Sc2Te2S (R-3m)

This crystal was built from Bi2Te2S (R-3m) by replacing Bi by Sc.

Method
VASP relaxed the cell in HSE06+D3, with PBE PAW potentials (S, Sc_sv, Te_GW), a 450 eV cutoff, Gaussian smearing of 0.1 eV, 25% exact exchange screened at 0.2 1/Å, and energies, forces and stresses corrected to twice the k-points along each axis by r2SCAN's change. That geometry also served for r2SCAN+rVV10 (VASP) and HLE17 (VASP). A copy was also relaxed with r2SCAN+D3(BJ) (VASP).

Computing times, on virtual CPUs of a shared Intel Xeon server
Method | k-points | One run
HSE06+D3 (VASP) | 4×4×4 | 6.1 min on 8 CPUs
r2SCAN+D3(BJ) (VASP) | 11×11×11 | 3.2 min on 2 CPUs
r2SCAN+rVV10 (VASP) | 11×11×11 | 11 min on 1 CPU
HLE17 (VASP) | 11×11×11 | 9 min on 1 CPU
One run is the wall time to compute the 5-atom cell from scratch, at fixed geometry with those k-points, plus any analysis of its bands, orbitals and charges, which differs between methods. Semilocal runs correct the energies, forces and stresses of HSE06+D3 (VASP) for a coarse k-mesh, and a single run's time leaves them out.

Spin-orbit coupling is left out of the properties listed below, though the crystal holds Te. The formation energy's elemental references include the S8 molecule. HSE06+D3 (VASP): In tests on layered crystals, this functional mostly had a layer's own lattice within 1%, but put the layers 2 to 3% too far apart. HLE17 is the meta-GGA TPSS with its exchange raised by a quarter and its correlation halved, for band gaps. The HSE06+D3 k-mesh is coarse, which can put its gap about 0.05 eV off.

Structure
The crystal is trigonal (R-3m). Its primitive cell in POSCAR format:
Sc2Te2S
1.0
3.9165 0 0
-1.9583 -3.3918 0
0 2.2612 -9.8456
S Te Sc
1 2 2
Direct
0 0 0
0.7767 0.5534 0.3301
0.2233 0.4466 0.6699
0.6126 0.2251 0.8377
0.3874 0.7749 0.1623

Properties
Method | Band gap (eV) | Formation energy (eV/atom) | Volume per atom (Å³)
HSE06+D3 | 0.56 | n/a | 26.16
r2SCAN+D3(BJ) | 0.10 | −1.637 | 25.91
r2SCAN+rVV10 | 0.17 | n/a | n/a
HLE17 | 0.48 | n/a | n/a

In HSE06+D3 the valence edge is mainly Te p and Sc d; the conduction edge is mainly Sc d.